Crystal record: Mn3Pd11 (C2/m)

Mn3Pd11 was derived from Mn3Au11 (C2/m) by replacing Au by Pd.

Method
We optimised the atoms and lattice with plane-wave PBEsol in VASP, keeping the symmetry. For comparison we relaxed it with the machine-learned potential SevenNet-l3i5.

Computing times, on virtual CPUs of a shared Intel Xeon server
Method | k-points | One run
PBEsol (VASP) | 8×8×2 | 4.8 min on 8 CPUs
SevenNet-l3i5 | n/a | under 1 s on 1 CPU
One run is the wall time to compute the 14-atom cell from scratch, at fixed geometry with those k-points, plus any analysis of its bands, orbitals and charges, which differs between methods.

The formation energy's elemental references include antiferromagnetic fcc Mn. The density of states is a broadened average over interpolated bands, and can be 20% or more from the value at the Fermi level itself. The spins were started parallel, and another order may lie lower.

Structure
{"space_group": "C2/m (No. 12)", "abc_angstrom": [8.589, 3.9, 12.191], "angles": [90, 98.36, 90], "sites": [["Mn", "2a", 0, 0, 0], ["Mn", "4i", 0.5716, 0, 0.3578], ["Pd", "2c", 0, 0, 0.5], ["Pd", "4i", 0.1418, 0, 0.2142], ["Pd", "4i", 0.1433, 0, 0.7133], ["Pd", "4i", 0.2867, 0, 0.4294], ["Pd", "4i", 0.7144, 0, 0.0709], ["Pd", "4i", 0.4293, 0, 0.1434]]}

Stability
At 0 K, SevenNet-l3i5 finds no imaginary vibration in a supercell of 56 atoms.

Properties
Property | PBEsol | SevenNet-l3i5
Formation energy (eV/atom) | −0.140 | −0.191
Spin moment per atom (μB) | 1.01 | n/a
Volume per atom (Å³) | 14.43 | 14.96
Bulk modulus (GPa) | n/a | 116
Density of states within 0.4 eV of E_F (states/eV per atom) | 1.06 | n/a

It has no band gap in PBEsol, and the states at the Fermi level are mainly Pd d.